Relaxed structures: LaYSc2O6

In LaYSc2O6 at 8 GPa, every Sc atom was replaced by Al, Ti or Lu. Each began in the structure of LaYSc2O6, and the atoms and the lattice relaxed at 8 GPa within its symmetry.

LaYAl2O6 (R32), at 8 GPa, relaxed in PBE (VASP):
{"group": "R32", "cell": {"a": 5.295, "c": 12.817}, "sites": [["Al", "6c", 0, 0, 0.2501], ["La", "3a", 0, 0, 0], ["O", "9d", 0, 0.452, 0], ["O", "9e", 0, 0.5698, 0.5], ["Y", "3b", 0, 0, 0.5]]}

LaYTi2O6 (R32), at 8 GPa, spin-polarized, relaxed in PBE (VASP):
{"group": "R32", "cell": {"a": 5.562, "c": 13.068}, "sites": [["La", "3a", 0, 0, 0], ["O", "9d", 0, 0.4265, 0], ["O", "9e", 0, 0.5991, 0.5], ["Ti", "6c", 0, 0, 0.2501], ["Y", "3b", 0, 0, 0.5]]}

LaYLu2O6 (R32), at 8 GPa, relaxed in PBE (VASP):
{"group": "R32", "cell": {"a": 5.861, "c": 14.049}, "sites": [["La", "3a", 0, 0, 0], ["Lu", "6c", 0, 0, 0.2488], ["O", "9d", 0, 0.3893, 0], ["O", "9e", 0, 0.6313, 0.5], ["Y", "3b", 0, 0, 0.5]]}
